Relaxed structures: CsNiCl3

A uniaxial stress strained CsNiCl3 along [0001]. Positive strain is tensile. The atoms and the rest of the lattice relaxed, so that the only stress is the imposed one.

CsNiCl3 (P63/mmc), spin-polarized, relaxed in PBEsol+U (VASP):
{"group": "P6_3/mmc", "cell": {"a": 7.112, "c": 5.858}, "sites": [["Cl", "6h", 0.1527, 0.3053, 0.25], ["Cs", "2d", "1/3", "2/3", 0.75], ["Ni", "2a", 0, 0, 0]]}

CsNiCl3 (P63/mmc), spin-polarized, relaxed in vdW-DF-cx (SIESTA):
{"group": "P6_3/mmc", "cell": {"a": 7.082, "c": 5.885}, "sites": [["Cl", "6h", 0.155, 0.3099, 0.25], ["Cs", "2d", "1/3", "2/3", 0.75], ["Ni", "2a", 0, 0, 0]]}

CsNiCl3 (P63/mmc), -1.2% uniaxial strain along [0001], spin-polarized, relaxed in r2SCAN (VASP):
{"group": "P6_3/mmc", "cell": {"a": 7.23, "c": 5.857}, "sites": [["Cl", "6h", 0.1522, 0.3044, 0.25], ["Cs", "2d", "1/3", "2/3", 0.75], ["Ni", "2a", 0, 0, 0]]}

CsNiCl3 (P63/mmc), -1.2% uniaxial strain along [0001], spin-polarized, relaxed in PBEsol (Quantum ESPRESSO):
{"group": "P6_3/mmc", "cell": {"a": 7.102, "c": 5.775}, "sites": [["Cl", "6h", 0.1525, 0.3049, 0.25], ["Cs", "2d", "1/3", "2/3", 0.75], ["Ni", "2a", 0, 0, 0]]}

CsNiCl3 (P63/mmc), -1.2% uniaxial strain along [0001], spin-polarized, relaxed in PBEsol+U (VASP):
{"group": "P6_3/mmc", "cell": {"a": 7.127, "c": 5.788}, "sites": [["Cl", "6h", 0.153, 0.3059, 0.25], ["Cs", "2d", "1/3", "2/3", 0.75], ["Ni", "2a", 0, 0, 0]]}

CsNiCl3 (P63/mmc), -1.2% uniaxial strain along [0001], spin-polarized, relaxed in vdW-DF-cx (SIESTA):
{"group": "P6_3/mmc", "cell": {"a": 7.096, "c": 5.815}, "sites": [["Cl", "6h", 0.1553, 0.3107, 0.25], ["Cs", "2d", "1/3", "2/3", 0.75], ["Ni", "2a", 0, 0, 0]]}

CsNiCl3 (P63/mmc), +1.2% uniaxial strain along [0001], spin-polarized, relaxed in r2SCAN (VASP):
{"group": "P6_3/mmc", "cell": {"a": 7.199, "c": 5.999}, "sites": [["Cl", "6h", 0.1516, 0.3032, 0.25], ["Cs", "2d", "1/3", "2/3", 0.75], ["Ni", "2a", 0, 0, 0]]}

CsNiCl3 (P63/mmc), +1.2% uniaxial strain along [0001], spin-polarized, relaxed in PBEsol (Quantum ESPRESSO):
{"group": "P6_3/mmc", "cell": {"a": 7.073, "c": 5.915}, "sites": [["Cl", "6h", 0.1516, 0.3032, 0.25], ["Cs", "2d", "1/3", "2/3", 0.75], ["Ni", "2a", 0, 0, 0]]}

CsNiCl3 (P63/mmc), +1.2% uniaxial strain along [0001], spin-polarized, relaxed in PBEsol+U (VASP):
{"group": "P6_3/mmc", "cell": {"a": 7.101, "c": 5.929}, "sites": [["Cl", "6h", 0.1523, 0.3046, 0.25], ["Cs", "2d", "1/3", "2/3", 0.75], ["Ni", "2a", 0, 0, 0]]}

CsNiCl3 (P63/mmc), +1.2% uniaxial strain along [0001], spin-polarized, relaxed in vdW-DF-cx (SIESTA):
{"group": "P6_3/mmc", "cell": {"a": 7.069, "c": 5.956}, "sites": [["Cl", "6h", 0.1545, 0.3091, 0.25], ["Cs", "2d", "1/3", "2/3", 0.75], ["Ni", "2a", 0, 0, 0]]}

CsNiCl3 (P63/mmc), +2.4% uniaxial strain along [0001], spin-polarized, relaxed in r2SCAN (VASP):
{"group": "P6_3/mmc", "cell": {"a": 7.187, "c": 6.07}, "sites": [["Cl", "6h", 0.1513, 0.3025, 0.25], ["Cs", "2d", "1/3", "2/3", 0.75], ["Ni", "2a", 0, 0, 0]]}

CsNiCl3 (P63/mmc), +2.4% uniaxial strain along [0001], spin-polarized, relaxed in PBEsol (Quantum ESPRESSO):
{"group": "P6_3/mmc", "cell": {"a": 7.058, "c": 5.985}, "sites": [["Cl", "6h", 0.1512, 0.3025, 0.25], ["Cs", "2d", "1/3", "2/3", 0.75], ["Ni", "2a", 0, 0, 0]]}

CsNiCl3 (P63/mmc), +2.4% uniaxial strain along [0001], spin-polarized, relaxed in PBEsol+U (VASP):
{"group": "P6_3/mmc", "cell": {"a": 7.09, "c": 5.999}, "sites": [["Cl", "6h", 0.152, 0.3039, 0.25], ["Cs", "2d", "1/3", "2/3", 0.75], ["Ni", "2a", 0, 0, 0]]}

CsNiCl3 (P63/mmc), +2.4% uniaxial strain along [0001], spin-polarized, relaxed in vdW-DF-cx (SIESTA):
{"group": "P6_3/mmc", "cell": {"a": 7.059, "c": 6.027}, "sites": [["Cl", "6h", 0.1541, 0.3082, 0.25], ["Cs", "2d", "1/3", "2/3", 0.75], ["Ni", "2a", 0, 0, 0]]}

CsNiCl3 (P63/mmc), +2.4% uniaxial strain along [0001], other dimensions held, spin-polarized, relaxed in r2SCAN (VASP):
{"group": "P6_3/mmc", "cell": {"a": 7.214, "c": 6.07}, "sites": [["Cl", "6h", 0.1508, 0.3016, 0.25], ["Cs", "2d", "1/3", "2/3", 0.75], ["Ni", "2a", 0, 0, 0]]}

CsNiCl3 (P63/mmc), +2.4% uniaxial strain along [0001], other dimensions held, spin-polarized, relaxed in PBEsol (Quantum ESPRESSO):
{"group": "P6_3/mmc", "cell": {"a": 7.087, "c": 5.985}, "sites": [["Cl", "6h", 0.1507, 0.3014, 0.25], ["Cs", "2d", "1/3", "2/3", 0.75], ["Ni", "2a", 0, 0, 0]]}

CsNiCl3 (P63/mmc), +2.4% uniaxial strain along [0001], other dimensions held, spin-polarized, relaxed in PBEsol+U (VASP):
{"group": "P6_3/mmc", "cell": {"a": 7.112, "c": 5.999}, "sites": [["Cl", "6h", 0.1516, 0.3031, 0.25], ["Cs", "2d", "1/3", "2/3", 0.75], ["Ni", "2a", 0, 0, 0]]}

CsNiCl3 (P63/mmc), +2.4% uniaxial strain along [0001], other dimensions held, spin-polarized, relaxed in vdW-DF-cx (SIESTA):
{"group": "P6_3/mmc", "cell": {"a": 7.081, "c": 6.027}, "sites": [["Cl", "6h", 0.1537, 0.3074, 0.25], ["Cs", "2d", "1/3", "2/3", 0.75], ["Ni", "2a", 0, 0, 0]]}
